Computed properties of ZrRuCoGe (P-43m)

ZrRuCoGe was built from ZrRuCoGa (F-43m) by replacing Ga by Ge, then rearranging the Co and Ru atoms into a pattern of space group P-43m.

How was it computed?
VASP relaxed the cell in r2SCAN, with PBE PAW potentials (Co, Ge_d, Zr_sv, Ru_pv), a 500 eV cutoff, Gaussian smearing of 0.1 eV. That geometry also served for TM (VASP). A copy was also relaxed with PBEsol (VASP) and the machine-learned potential MACE-MPA-0.

Computing times, on virtual CPUs of a shared AMD EPYC server
Method | k-points | One run
r2SCAN (VASP) | 5×5×5 | not given
r2SCAN (GPAW) | 5×5×5 | 21 min on 8 CPUs
PBEsol (VASP) | 5×5×5 | not given
TM (VASP) | 5×5×5 | not given
MACE-MPA-0 | n/a | under 1 s on 1 CPU
PBEsol+DMFT (w2dynamics) | 6×6×6 | not given
One run is the wall time to compute the 16-atom cell from scratch, at fixed geometry with those k-points, plus any analysis of its bands, orbitals and charges, which differs between methods. DMFT's k-points and times are for primitive cells, which can have fewer atoms, and one run covers its bands and all the iterations of its loop.

r2SCAN tends to overstate a metal's moments. TM is Tao and Mo's meta-GGA, which comes from an expansion of the density matrix. The density of states is a broadened average over interpolated bands, and can be 20% or more from the value at the Fermi level itself. The spins were started parallel, and another order may lie lower.

What does the calculation predict?
Property | r2SCAN | PBEsol | MACE-MPA-0 | TM
Formation energy (eV/atom) | −0.521 | −0.510 | −0.476 | n/a
Spin moment per atom (μB) | 0.25 | 0.19 | n/a | 0.25
Volume per atom (Å³) | 14.61 | 14.23 | 14.67 | n/a
Bulk modulus (GPa) | n/a | n/a | 207 | n/a
Density of states within 0.4 eV of E_F (states/eV per atom) | 0.24 | 0.49 | n/a | 0.28

It has no band gap in r2SCAN, and the states at the Fermi level are mainly Ru d and Co d. Dynamical mean-field theory (PBEsol+DMFT in w2dynamics; U = 7.3 eV and J = 0.88 eV on Co d; U = 4.7 eV and J = 0.62 eV on Ru d) describes the paramagnet at 600 K. Such results depend on U and J. The paramagnet is a metal whose quasiparticles are damped, so its mass enhancement is rough. It has a mass enhancement of 1.8 and no large unscreened d moment.

What is known of its stability?
At 0 K, MACE-MPA-0 finds no imaginary vibration at the zone centre.

Where are the atoms?
data_ZrRuCoGe
_symmetry_space_group_name_H-M 'P-43m'
_symmetry_Int_Tables_number 215
_cell_length_a 6.16
_cell_length_b 6.16
_cell_length_c 6.16
_cell_angle_alpha 90
_cell_angle_beta 90
_cell_angle_gamma 90
loop_
_atom_site_label
_atom_site_fract_x
_atom_site_fract_y
_atom_site_fract_z
Co1 0 0 0.5
Ru1 0.5 0.5 0.5
Ge1 0.2467 0.2467 0.7533
Zr1 0.2441 0.2441 0.2441
Ru2 0 0.5 0.5
Co2 0 0 0